CdHgZn6Se8 (Cm)

CdHgZn6Se8 was derived from CdZn3S4 (P3m1; itself made from ZnS by substitution) by replacing S by Se, then replacing 50% of the Cd by Hg in an ordered pattern.

How was it computed?
The geometry is from PBE (VASP, 450 eV cutoff) under symmetry constraints. Single-point runs followed with mBJ (VASP). Values from the machine-learned potential SevenNet-0 follow a separate relaxation.

Computing times, on virtual CPUs of a shared server
Method | k-points | One run
PBE (VASP) | 6×6×6 | 4.9 min on 8 CPUs
mBJ (VASP) | 6×6×6 | 4.1 min on 16 CPUs
SevenNet-0 | n/a | under 1 s on 1 CPU
One run is the wall time to compute the 16-atom cell from scratch, at fixed geometry with those k-points, plus any analysis of its bands, orbitals and charges, which differs between methods.

Spin-orbit coupling is left out of the properties listed below, though the crystal holds Hg.

Where are the atoms?
data_CdHgZn6Se8
_symmetry_space_group_name_H-M 'Cm'
_symmetry_Int_Tables_number 8
_cell_length_a 28.206
_cell_length_b 4.133
_cell_length_c 7.148
_cell_angle_alpha 90
_cell_angle_beta 104.68
_cell_angle_gamma 90
loop_
_atom_site_label
_atom_site_fract_x
_atom_site_fract_y
_atom_site_fract_z
Se1 0.9709 0 0.6375
Se2 0.4707 0 0.1368
Se3 0.211 0 0.5461
Se4 0.7108 0 0.043
Se5 0.351 0 0.3509
Se6 0.8495 0 0.8496
Se7 0.091 0 0.0913
Se8 0.5909 0 0.5909
Zn1 0.8796 0 0.5477
Zn2 0.3795 0 0.0443
Zn3 0.1201 0 0.4536
Zn4 0.6199 0 0.9537
Zn5 0.0001 0 0.0001
Zn6 0.5 0 0.4996
Hg1 0.2534 0 0.2535
Cd1 0.7516 0 0.7514

What does the calculation predict?
Band gap (eV): PBE gives 0.42, mBJ gives 1.69
Formation energy (eV/atom): PBE gives −0.610, SevenNet-0 gives −0.628
Volume per atom (Å³): PBE gives 25.19, SevenNet-0 gives 25.25
Bulk modulus (GPa): SevenNet-0 gives 52

In PBE the gap is direct in this ordered cell; the valence edge is mainly Se p; the conduction edge is mainly Zn s and Se s.

What is known of its stability?
At 0 K, SevenNet-0 finds no imaginary vibration in a supercell of 32 atoms.